Orthorhombic Na3VF8 from first principles

The starting structure is that of Na3TiF8 (Cmcm), with Ti replaced by V.

Method
VASP relaxed the atoms and the lattice in PBE+U, with PBE PAW potentials (F, Na_pv, V_pv), a 520 eV cutoff, Gaussian smearing of 0.05 eV, U = 3.25 eV on V d and 4×4×4 k-points along the computed cell's own vectors. r2SCAN was run once at that geometry, with no U, from the same starting spins. The spins are collinear and spin–orbit coupling is left out, so no moment has an orbital part. An atom's moment is the part within a sphere round it, so the atoms' moments needn't add up to the cell's.

Computing times, on virtual CPUs of a shared server
Method | k-points | Work | Runs | Total CPU time
PBE+U (VASP) | 4×4×4 | 1 cell of 24 atoms, relaxed | 3 | 3 h
r2SCAN (VASP) | 4×4×4 | 1 cell of 24 atoms, fixed geometry | 1 | 2.7 h
A total includes any relaxation, mostly from another method's geometry, and further runs for band edges, spin states, other properties or references, whose cells and meshes can differ.

The atoms moved far, or the cell changed much in shape, as it relaxed. So its bonds may not be those of the starting structure. The PBE+U formation energy is against the pure elements, each relaxed by the same method but with no U on V. It includes the fitted corrections of Wang et al. (2021) that the Materials Project uses: −0.462 eV for each F and −1.700 eV for each V. In a test on known compounds, such values lay typically 0.05 eV per atom from measured enthalpies, and over 0.18 in one case of ten. It doesn't show whether the crystal is stable against other compounds.

Structure
The crystal is orthorhombic (Cmcm). Its 24-atom cell in fractional coordinates:
a, b, c = 8.371, 8.371, 6.681 Å; α, β, γ = 90°, 90°, 128.34°
F 0.2908 0.3644 0.25
F 0.3644 0.2908 0.75
F 0.7092 0.6356 0.75
F 0.6356 0.7092 0.25
F 0.1148 0.5291 0.25
F 0.5291 0.1148 0.75
F 0.8852 0.4709 0.75
F 0.4709 0.8852 0.25
F 0.3734 0.6266 0.5248
F 0.6266 0.3734 0.4752
F 0.3734 0.6266 0.9752
F 0.6266 0.3734 0.0248
F 0.0998 0.9002 0.4565
F 0.9002 0.0998 0.5435
F 0.0998 0.9002 0.0435
F 0.9002 0.0998 0.9565
Na 0.9651 0.0349 0.25
Na 0.0349 0.9651 0.75
Na 0.9144 0.6389 0.25
Na 0.6389 0.9144 0.75
Na 0.0856 0.3611 0.75
Na 0.3611 0.0856 0.25
V 0.3766 0.6234 0.25
V 0.6234 0.3766 0.75

Spin moments in μB, in the same order of atoms:
PBE+U: 0.00 0.00 0.00 0.00 0.00 0.00 0.00 0.00 0.00 0.00 0.00 0.00 0.00 0.00 0.00 0.00 0.00 0.00 0.00 0.00 0.00 0.00 0.00 0.00
r2SCAN: 0.00 0.00 0.00 0.00 0.00 0.00 0.00 0.00 0.00 0.00 0.00 0.00 0.00 0.00 0.00 0.00 0.00 0.00 0.00 0.00 0.00 0.00 0.00 0.00

Results
Property | Method and value
Net spin moment of the 24-atom cell | PBE+U gives 0.00 μB, r2SCAN gives 0.01 μB
Formation energy | PBE+U gives −2.908 eV/atom
Volume | PBE+U gives 15.30 Å³ per atom

In PBE+U the state given has no atom with a moment of 0.1 μB or more, and a gap at the computed k-points. Its spins started with sizes of 3 μB on V. The crystal was first relaxed from a start with parallel spins, and one other pattern of signs was then tried at that geometry. That ended with much the same moments as the first. An order that wasn't tried may lie lower. The relaxation kept the symmetry of the atoms and their starting spins. Any distortions of under 0.02 Å were then averaged out.